Relaxed structures: Cs3LuCl3Br3

In Cs3LuCl3Br3 at 1 GPa, every Cl atom was replaced by H, F or I. Each began in the structure of Cs3LuCl3Br3, and the atoms and the lattice relaxed at 1 GPa within its symmetry.

Cs3LuH3Br3 (R3m), at 1 GPa, relaxed in PBEsol (VASP):
{"group": "R3m", "cell": {"a": 7.54, "c": 17.81}, "sites": [["Br", "9b", 0.0068, 0.5034, 0.2626], ["Cs", "3a", 0, 0, 0.2263], ["Cs", "3a", 0, 0, 0.4431], ["Cs", "3a", 0, 0, 0.7613], ["H", "9b", 0.0891, 0.5445, 0.755], ["Lu", "3a", 0, 0, 0.0165]]}

Cs3LuF3Br3 (R3m), at 1 GPa, relaxed in PBEsol (VASP) (doubtful):
{"group": "R3m", "cell": {"a": 7.608, "c": 17.828}, "sites": [["Br", "9b", 0.0015, 0.5007, 0.2612], ["Cs", "3a", 0, 0, 0.2276], ["Cs", "3a", 0, 0, 0.4463], ["Cs", "3a", 0, 0, 0.7592], ["F", "9b", 0.0828, 0.5414, 0.7543], ["Lu", "3a", 0, 0, 0.0204]]}

Cs3LuI3Br3 (R3m), at 1 GPa, relaxed in PBEsol (VASP):
{"group": "R3m", "cell": {"a": 8.892, "c": 19.79}, "sites": [["Br", "9b", 0.1949, 0.3899, 0.5803], ["Cs", "3a", 0, 0, 0.2462], ["Cs", "3a", 0, 0, 0.5213], ["Cs", "3a", 0, 0, 0.7661], ["I", "9b", 0.0201, 0.51, 0.7439], ["Lu", "3a", 0, 0, 0.994]]}
